Relaxed structures: CoNi3Cu3

In CoNi3Cu3, a fraction x of the Ni atoms was replaced by Ru. Every composition used one cell of 7 atoms with 3 of these sites, and the atoms and the lattice relaxed.

CoNi2RuCu3 (Imm2), spin-polarized, relaxed in PBEsol (VASP):
{"group": "Imm2", "cell": {"a": 2.463, "b": 3.593, "c": 17.876}, "sites": [["Co", "2a", 0, 0, 0.2919], ["Cu", "2a", 0, 0, 0.1484], ["Cu", "2a", 0, 0, 0.7191], ["Cu", "2a", 0, 0, 0.9925], ["Ni", "2a", 0, 0, 0.424], ["Ni", "2a", 0, 0, 0.8543], ["Ru", "2a", 0, 0, 0.5698]]}

CoNiRu2Cu3 (Imm2), spin-polarized, relaxed in PBEsol (VASP):
{"group": "Imm2", "cell": {"a": 2.526, "b": 3.578, "c": 18.136}, "sites": [["Co", "2a", 0, 0, 0.291], ["Cu", "2a", 0, 0, 0.1479], ["Cu", "2a", 0, 0, 0.7151], ["Cu", "2a", 0, 0, 0.9957], ["Ni", "2a", 0, 0, 0.4267], ["Ru", "2a", 0, 0, 0.5702], ["Ru", "2a", 0, 0, 0.8532]]}

CoRu3Cu3 (Imm2), spin-polarized, relaxed in PBEsol (VASP):
{"group": "Imm2", "cell": {"a": 2.595, "b": 3.664, "c": 18.007}, "sites": [["Co", "2a", 0, 0, 0.2854], ["Cu", "2a", 0, 0, 0.0016], ["Cu", "2a", 0, 0, 0.1462], ["Cu", "2a", 0, 0, 0.7148], ["Ru", "2a", 0, 0, 0.4261], ["Ru", "2a", 0, 0, 0.5708], ["Ru", "2a", 0, 0, 0.8551]]}
